Computed properties of Li2Zn3Al (R-3m)

Li2Zn3Al was derived from Mg2Zn3Al (R-3m) by replacing Mg by Li.

r2SCAN: meta-GGA DFT (our DFT code), gave the structure
HSE06: hybrid DFT (our DFT code), relaxed for itself

Computing times, on virtual CPUs of a shared AMD EPYC server
Method | k-points | One run
r2SCAN (our DFT code) | 9×9×9 | 35 s on 1 CPU
r2SCAN+D3(BJ) (GPAW) | 9×9×9 | not given
HSE06 (our DFT code) | 7×7×7 | 56 s on 2 CPUs
One run is the wall time to compute the 6-atom cell from scratch, at fixed geometry with those k-points, plus any analysis of its bands, orbitals and charges, which differs between methods.

The plasma energy is the unscreened one, from the bands' slopes on the Fermi surface, which was sampled on a fine grid of its own, and not on the k-mesh. It is not the plasmon's energy, which is shifted by transitions between bands. Among metals that have been measured, Drude fits to optical data mostly come within 10% of such values for simple and noble metals. They are up to about 40% lower for transition metals and their compounds, and lower still for strongly correlated ones. The mean over directions is a root mean square. The resistivity is only the part that phonons cause in a perfect, ordered crystal, by the Boltzmann equation with harmonic phonons and no thermal expansion. In tests, half of 74 compounds measured 1.1 to 2 times r2SCAN's value, or 1.2 to 2.1 times PBEsol's, in part from their defects. A quarter measured more, carbides often several times as much, and a few about a third less than was computed. The mean over directions is the inverse of the mean conductivity, and is near a polycrystal's value. HSE06 tends to make a metal's bands too wide and its moments too large, so a GGA is often nearer to measurement.

data_Li2Zn3Al
_symmetry_space_group_name_H-M 'R-3m'
_symmetry_Int_Tables_number 166
_cell_length_a 5.101
_cell_length_b 5.101
_cell_length_c 12.622
_cell_angle_alpha 90
_cell_angle_beta 90
_cell_angle_gamma 120
loop_
_atom_site_label
_atom_site_fract_x
_atom_site_fract_y
_atom_site_fract_z
Li1 0 0 0.3735
Al1 0 0 0
Zn1 0 0.5 0.5

Property | Method and value
Formation energy (eV/atom) | r2SCAN gives −0.171, HSE06 gives −0.144
Volume per atom (Å³) | r2SCAN gives 15.80, HSE06 gives 16.38
Resistivity from phonons at 300 K (mean over directions), in μΩ cm | r2SCAN gives 11.9
Drude plasma energy (mean over directions), in eV | r2SCAN gives 5.84

It has no band gap in r2SCAN. It has none in HSE06 either.

At 0 K, r2SCAN finds no imaginary vibration in a supercell of 48 atoms.